Relaxed structures: SbTeCl

One point defect at a time was put into a sheet of SbTeCl: Te-on-Cl antisite; Sb vacancy. The perfect cell has 36 atoms. Its lattice was held, and the atoms relaxed.

A neutral Te-on-Cl antisite in a sheet of SbTeCl, 36-atom cell, spin-polarized, relaxed in r2SCAN (VASP):
36
Lattice="-12.5247 -7.2311 0 12.5247 -7.2311 0 0 0 16.1076" pbc="T T F"
Te 0 0 6.209
Cl -1.971 -10.964 6.415
Cl 1.971 -10.964 6.415
Cl -8.509 -7.273 6.415
Cl 8.509 -7.273 6.415
Cl -4.175 -7.231 6.377
Cl 0 -7.167 6.377
Cl 4.175 -7.231 6.377
Cl -6.318 -3.648 6.377
Cl 6.318 -3.648 6.377
Cl -2.044 -3.456 6.415
Cl 2.044 -3.456 6.415
Sb 0 -12.103 8.039
Sb -6.249 -8.485 7.965
Sb 6.249 -8.485 7.965
Sb -2.052 -8.401 7.965
Sb 2.052 -8.401 7.965
Sb -8.403 -4.851 7.983
Sb 8.403 -4.851 7.983
Sb -4.223 -4.808 7.965
Sb 0 -4.76 7.983
Sb 4.223 -4.808 7.965
Sb -2.043 -1.179 8.039
Sb 2.043 -1.179 8.039
Te -4.146 -9.632 9.666
Te 4.146 -9.632 9.666
Te 0 -9.491 9.745
Te -6.269 -6.056 9.666
Te 6.269 -6.056 9.666
Te -2.11 -6.005 9.666
Te 2.11 -6.005 9.666
Te -4.305 -2.485 9.745
Te 4.305 -2.485 9.745
Te -10.412 -6.011 9.798
Te 10.412 -6.011 9.798
Te 0 -2.44 9.798

A neutral Te-on-Cl antisite in a sheet of SbTeCl, 36-atom cell, spin-polarized, relaxed in PBEsol (VASP):
36
Lattice="-12.3644 -7.1386 0 12.3644 -7.1386 0 0 0 16.1076" pbc="T T F"
Te 0 0 6.183
Cl -1.982 -10.77 6.419
Cl 1.982 -10.77 6.419
Cl -8.336 -7.175 6.419
Cl 8.336 -7.175 6.419
Cl -4.121 -7.139 6.394
Cl 0 -7.09 6.389
Cl 4.121 -7.139 6.394
Cl -6.225 -3.594 6.389
Cl 6.225 -3.594 6.389
Cl -2.046 -3.47 6.419
Cl 2.046 -3.47 6.419
Sb 0 -11.942 8.027
Sb -6.182 -8.355 7.96
Sb 6.182 -8.355 7.96
Sb -2.037 -8.315 7.96
Sb 2.037 -8.315 7.96
Sb -8.27 -4.775 7.966
Sb 8.27 -4.775 7.966
Sb -4.145 -4.746 7.96
Sb 0 -4.728 7.966
Sb 4.145 -4.746 7.96
Sb -2.022 -1.168 8.027
Sb 2.022 -1.168 8.027
Te -4.102 -9.514 9.682
Te 4.102 -9.514 9.682
Te 0 -9.397 9.749
Te -6.189 -5.968 9.682
Te 6.189 -5.968 9.682
Te -2.074 -5.934 9.682
Te 2.074 -5.934 9.682
Te -4.226 -2.44 9.749
Te 4.226 -2.44 9.749
Te -10.281 -5.936 9.778
Te 10.281 -5.936 9.778
Te 0 -2.406 9.778

A neutral Sb vacancy in a sheet of SbTeCl, 36-atom cell, spin-polarized, relaxed in r2SCAN (VASP):
35
Lattice="-12.5247 -7.2311 0 12.5247 -7.2311 0 0 0 16.1076" pbc="T T F"
Cl -0.014 -7.221 6.203
Cl -5.406 -11.175 6.39
Cl 5.378 -11.175 6.39
Cl -8.601 -7.036 6.429
Cl 8.573 -7.036 6.429
Cl -4.323 -6.941 6.369
Cl 4.296 -6.941 6.369
Cl -2.163 -3.292 6.352
Cl 2.135 -3.292 6.352
Cl -0.014 -0.308 6.535
Cl -1.96 -11.211 6.553
Cl 1.932 -11.211 6.553
Sb -0.014 -4.806 7.685
Sb -3.79 -12.099 7.932
Sb 3.763 -12.099 7.932
Sb -2.026 -8.444 7.901
Sb 1.999 -8.443 7.901
Sb -4.313 -4.789 7.924
Sb 4.286 -4.789 7.924
Sb -6.261 -8.396 8.149
Sb 6.234 -8.396 8.149
Sb -1.99 -1.239 8.101
Sb 1.962 -1.239 8.101
Te -2.122 -5.95 9.412
Te 2.094 -5.95 9.412
Te -4.083 -9.55 9.671
Te 4.056 -9.55 9.671
Te -0.014 -9.29 9.711
Te -6.218 -6.025 9.706
Te 6.191 -6.025 9.706
Te -0.014 -2.679 9.701
Te -8.279 -9.605 9.857
Te 8.252 -9.605 9.857
Te -1.362 -13.41 10.049
Te 1.335 -13.41 10.049

A neutral Sb vacancy in a sheet of SbTeCl, 36-atom cell, spin-polarized, relaxed in PBEsol (VASP):
35
Lattice="-12.3644 -7.1386 0 12.3644 -7.1386 0 0 0 16.1076" pbc="T T F"
Cl -0.013 -7.229 6.225
Cl -2.185 -3.414 6.322
Cl 2.159 -3.414 6.322
Cl -4.258 -6.985 6.419
Cl 4.232 -6.985 6.419
Cl -0.013 -0.346 6.359
Cl -5.512 -10.953 6.533
Cl 5.486 -10.953 6.533
Cl -8.334 -6.957 6.498
Cl 8.307 -6.957 6.498
Cl -2.075 -10.948 6.557
Cl 2.049 -10.948 6.557
Sb -0.013 -4.777 7.688
Sb -2.009 -8.364 7.892
Sb 1.982 -8.364 7.892
Sb -4.204 -4.691 7.969
Sb 4.177 -4.691 7.969
Sb -1.977 -1.206 7.97
Sb 1.95 -1.206 7.97
Sb -3.828 -11.876 8.095
Sb 3.802 -11.876 8.095
Sb -6.176 -8.236 8.063
Sb 6.149 -8.236 8.063
Te -2.05 -5.894 9.477
Te 2.023 -5.894 9.477
Te -0.013 -2.601 9.614
Te -4.054 -9.383 9.727
Te 4.027 -9.383 9.727
Te -0.013 -9.246 9.725
Te -1.386 -13.224 9.842
Te 1.359 -13.224 9.842
Te -8.24 -9.462 9.786
Te 8.213 -9.462 9.786
Te -6.132 -5.941 9.758
Te 6.105 -5.941 9.758
